Relaxed structures: ScO2

A uniaxial stress strained ScO2 along [001]. Positive strain is tensile. The atoms and the rest of the lattice relaxed, so that the only stress is the imposed one.

ScO2 (P-1), relaxed in r2SCAN+D3(BJ):
{"group": "P-1", "cell": {"a": 3.469, "b": 5.223, "c": 6.053, "alpha": 112.78, "beta": 103.28, "gamma": 91.86}, "sites": [["O", "2i", 0.1343, 0.9589, 0.4314], ["O", "2i", 0.166, 0.3814, 0.3185], ["O", "2i", 0.4913, 0.775, 0.0569], ["Sc", "1a", 0, 0, 0], ["Sc", "2i", 0.3374, 0.4242, 0.7046]]}

ScO2 (P-1), relaxed in HSE03:
{"group": "P-1", "cell": {"a": 3.447, "b": 5.326, "c": 6.009, "alpha": 111.19, "beta": 103.56, "gamma": 91.99}, "sites": [["O", "2i", 0.1068, 0.9377, 0.4227], ["O", "2i", 0.1672, 0.3718, 0.3182], ["O", "2i", 0.4894, 0.7712, 0.0558], ["Sc", "1a", 0, 0, 0], ["Sc", "2i", 0.3358, 0.4385, 0.7094]]}

ScO2 (P-1), +1% uniaxial strain along [001], relaxed in r2SCAN:
{"group": "P-1", "cell": {"a": 3.472, "b": 5.232, "c": 6.136, "alpha": 113.07, "beta": 103.48, "gamma": 91.62}, "sites": [["O", "2i", 0.1346, 0.9608, 0.4328], ["O", "2i", 0.1656, 0.3813, 0.3185], ["O", "2i", 0.4934, 0.7748, 0.0567], ["Sc", "1a", 0, 0, 0], ["Sc", "2i", 0.339, 0.4244, 0.7053]]}

ScO2 (P-1), +1% uniaxial strain along [001], relaxed in PBEsol:
{"group": "P-1", "cell": {"a": 3.455, "b": 5.209, "c": 6.096, "alpha": 113.0, "beta": 103.39, "gamma": 91.73}, "sites": [["O", "2i", 0.1354, 0.9614, 0.4324], ["O", "2i", 0.1657, 0.3808, 0.3191], ["O", "2i", 0.493, 0.7748, 0.0564], ["Sc", "1a", 0, 0, 0], ["Sc", "2i", 0.3386, 0.4252, 0.7058]]}

ScO2 (P-1), +1% uniaxial strain along [001], relaxed in r2SCAN+D3(BJ):
{"group": "P-1", "cell": {"a": 3.458, "b": 5.218, "c": 6.113, "alpha": 113.1, "beta": 103.46, "gamma": 91.52}, "sites": [["O", "2i", 0.1352, 0.9599, 0.4323], ["O", "2i", 0.1656, 0.3807, 0.3187], ["O", "2i", 0.4937, 0.775, 0.0569], ["Sc", "1a", 0, 0, 0], ["Sc", "2i", 0.3395, 0.4239, 0.7048]]}

ScO2 (P-1), +1% uniaxial strain along [001], relaxed in HSE06:
{"group": "P-1", "cell": {"a": 3.433, "b": 5.317, "c": 6.068, "alpha": 111.81, "beta": 103.65, "gamma": 91.76}, "sites": [["O", "2i", 0.1119, 0.9415, 0.4247], ["O", "2i", 0.1662, 0.3725, 0.3181], ["O", "2i", 0.4925, 0.7717, 0.0563], ["Sc", "1a", 0, 0, 0], ["Sc", "2i", 0.3375, 0.4362, 0.7087]]}

ScO2 (P-1), +1% uniaxial strain along [001], relaxed in HSE03:
{"group": "P-1", "cell": {"a": 3.437, "b": 5.317, "c": 6.069, "alpha": 111.83, "beta": 103.64, "gamma": 91.79}, "sites": [["O", "2i", 0.1119, 0.9416, 0.4245], ["O", "2i", 0.1662, 0.3728, 0.318], ["O", "2i", 0.4923, 0.7717, 0.0563], ["Sc", "1a", 0, 0, 0], ["Sc", "2i", 0.3372, 0.4359, 0.7085]]}

ScO2 (P-1), +2% uniaxial strain along [001], relaxed in r2SCAN:
{"group": "P-1", "cell": {"a": 3.462, "b": 5.228, "c": 6.197, "alpha": 113.39, "beta": 103.65, "gamma": 91.28}, "sites": [["O", "2i", 0.1354, 0.9622, 0.4335], ["O", "2i", 0.1651, 0.381, 0.3184], ["O", "2i", 0.4958, 0.7749, 0.0568], ["Sc", "1a", 0, 0, 0], ["Sc", "2i", 0.3411, 0.4239, 0.7056]]}

ScO2 (P-1), +2% uniaxial strain along [001], relaxed in PBEsol:
{"group": "P-1", "cell": {"a": 3.445, "b": 5.205, "c": 6.156, "alpha": 113.33, "beta": 103.57, "gamma": 91.38}, "sites": [["O", "2i", 0.1363, 0.9628, 0.4331], ["O", "2i", 0.1652, 0.3805, 0.3192], ["O", "2i", 0.4956, 0.7748, 0.0564], ["Sc", "1a", 0, 0, 0], ["Sc", "2i", 0.3408, 0.4247, 0.706]]}

ScO2 (P-1), +2% uniaxial strain along [001], relaxed in r2SCAN+D3(BJ):
{"group": "P-1", "cell": {"a": 3.448, "b": 5.214, "c": 6.173, "alpha": 113.42, "beta": 103.64, "gamma": 91.16}, "sites": [["O", "2i", 0.1359, 0.9611, 0.433], ["O", "2i", 0.1651, 0.3804, 0.3188], ["O", "2i", 0.4962, 0.775, 0.057], ["Sc", "1a", 0, 0, 0], ["Sc", "2i", 0.3417, 0.4233, 0.705]]}

ScO2 (P-1), +2% uniaxial strain along [001], relaxed in HSE06:
{"group": "P-1", "cell": {"a": 3.431, "b": 5.299, "c": 6.128, "alpha": 112.76, "beta": 103.57, "gamma": 91.8}, "sites": [["O", "2i", 0.1212, 0.951, 0.4279], ["O", "2i", 0.1651, 0.3763, 0.3175], ["O", "2i", 0.4949, 0.7732, 0.0574], ["Sc", "1a", 0, 0, 0], ["Sc", "2i", 0.3375, 0.4311, 0.7072]]}

ScO2 (P-1), +2% uniaxial strain along [001], relaxed in HSE03:
{"group": "P-1", "cell": {"a": 3.438, "b": 5.294, "c": 6.129, "alpha": 112.83, "beta": 103.53, "gamma": 91.88}, "sites": [["O", "2i", 0.1227, 0.9527, 0.4285], ["O", "2i", 0.1651, 0.3773, 0.3174], ["O", "2i", 0.4945, 0.7735, 0.0574], ["Sc", "1a", 0, 0, 0], ["Sc", "2i", 0.3371, 0.4303, 0.7069]]}

ScO2 (P-1), +3% uniaxial strain along [001], relaxed in r2SCAN:
{"group": "P-1", "cell": {"a": 3.452, "b": 5.224, "c": 6.258, "alpha": 113.71, "beta": 103.81, "gamma": 90.95}, "sites": [["O", "2i", 0.1361, 0.9637, 0.4342], ["O", "2i", 0.1646, 0.381, 0.3182], ["O", "2i", 0.4983, 0.775, 0.0568], ["Sc", "1a", 0, 0, 0], ["Sc", "2i", 0.3432, 0.4234, 0.7061]]}

ScO2 (P-1), +3% uniaxial strain along [001], relaxed in PBEsol:
{"group": "P-1", "cell": {"a": 3.435, "b": 5.201, "c": 6.217, "alpha": 113.64, "beta": 103.75, "gamma": 91.04}, "sites": [["O", "2i", 0.1371, 0.9643, 0.4339], ["O", "2i", 0.1647, 0.3803, 0.319], ["O", "2i", 0.4981, 0.7748, 0.0564], ["Sc", "1a", 0, 0, 0], ["Sc", "2i", 0.3429, 0.4242, 0.7064]]}

ScO2 (P-1), +3% uniaxial strain along [001], relaxed in r2SCAN+D3(BJ):
{"group": "P-1", "cell": {"a": 3.438, "b": 5.211, "c": 6.234, "alpha": 113.74, "beta": 103.82, "gamma": 90.8}, "sites": [["O", "2i", 0.1366, 0.9625, 0.4336], ["O", "2i", 0.1646, 0.3802, 0.3187], ["O", "2i", 0.4988, 0.775, 0.057], ["Sc", "1a", 0, 0, 0], ["Sc", "2i", 0.344, 0.4228, 0.7054]]}

ScO2 (P-1), +3% uniaxial strain along [001], relaxed in HSE06:
{"group": "P-1", "cell": {"a": 3.428, "b": 5.286, "c": 6.188, "alpha": 113.28, "beta": 103.62, "gamma": 91.64}, "sites": [["O", "2i", 0.1254, 0.9565, 0.43], ["O", "2i", 0.1646, 0.3781, 0.3171], ["O", "2i", 0.4969, 0.774, 0.0578], ["Sc", "1a", 0, 0, 0], ["Sc", "2i", 0.3386, 0.429, 0.7071]]}

ScO2 (P-1), +3% uniaxial strain along [001], relaxed in HSE03:
{"group": "P-1", "cell": {"a": 3.434, "b": 5.281, "c": 6.189, "alpha": 113.31, "beta": 103.61, "gamma": 91.67}, "sites": [["O", "2i", 0.1265, 0.9579, 0.4305], ["O", "2i", 0.1647, 0.3789, 0.3171], ["O", "2i", 0.4966, 0.7742, 0.0577], ["Sc", "1a", 0, 0, 0], ["Sc", "2i", 0.3385, 0.4284, 0.707]]}

ScO2 (P-1), +3% uniaxial strain along [001], other dimensions held, relaxed in r2SCAN:
{"group": "P-1", "cell": {"a": 3.488, "b": 5.261, "c": 6.258, "alpha": 113.35, "beta": 103.7, "gamma": 91.63}, "sites": [["O", "2i", 0.135, 0.9647, 0.4347], ["O", "2i", 0.1649, 0.3825, 0.3174], ["O", "2i", 0.4955, 0.7745, 0.0562], ["Sc", "1a", 0, 0, 0], ["Sc", "2i", 0.3397, 0.4253, 0.7072]]}

ScO2 (P-1), +3% uniaxial strain along [001], other dimensions held, relaxed in PBEsol:
{"group": "P-1", "cell": {"a": 3.471, "b": 5.238, "c": 6.217, "alpha": 113.27, "beta": 103.59, "gamma": 91.74}, "sites": [["O", "2i", 0.1356, 0.9651, 0.4342], ["O", "2i", 0.165, 0.3818, 0.3181], ["O", "2i", 0.4951, 0.7744, 0.0557], ["Sc", "1a", 0, 0, 0], ["Sc", "2i", 0.3394, 0.4262, 0.7076]]}

ScO2 (P-1), +3% uniaxial strain along [001], other dimensions held, relaxed in r2SCAN+D3(BJ):
{"group": "P-1", "cell": {"a": 3.475, "b": 5.247, "c": 6.234, "alpha": 113.36, "beta": 103.66, "gamma": 91.58}, "sites": [["O", "2i", 0.1354, 0.9635, 0.4341], ["O", "2i", 0.1649, 0.3818, 0.3178], ["O", "2i", 0.4956, 0.7746, 0.0564], ["Sc", "1a", 0, 0, 0], ["Sc", "2i", 0.34, 0.4247, 0.7066]]}

ScO2 (P-1), +3% uniaxial strain along [001], other dimensions held, relaxed in HSE06:
{"group": "P-1", "cell": {"a": 3.449, "b": 5.348, "c": 6.189, "alpha": 111.78, "beta": 103.97, "gamma": 91.6}, "sites": [["O", "2i", 0.1067, 0.9387, 0.4244], ["O", "2i", 0.1662, 0.3717, 0.3175], ["O", "2i", 0.4937, 0.7705, 0.0548], ["Sc", "1a", 0, 0, 0], ["Sc", "2i", 0.3384, 0.4391, 0.7107]]}

ScO2 (P-1), +3% uniaxial strain along [001], other dimensions held, relaxed in HSE03:
{"group": "P-1", "cell": {"a": 3.452, "b": 5.349, "c": 6.19, "alpha": 111.77, "beta": 103.98, "gamma": 91.62}, "sites": [["O", "2i", 0.1058, 0.9384, 0.4241], ["O", "2i", 0.1662, 0.3718, 0.3175], ["O", "2i", 0.4934, 0.7705, 0.0546], ["Sc", "1a", 0, 0, 0], ["Sc", "2i", 0.3382, 0.4391, 0.7107]]}
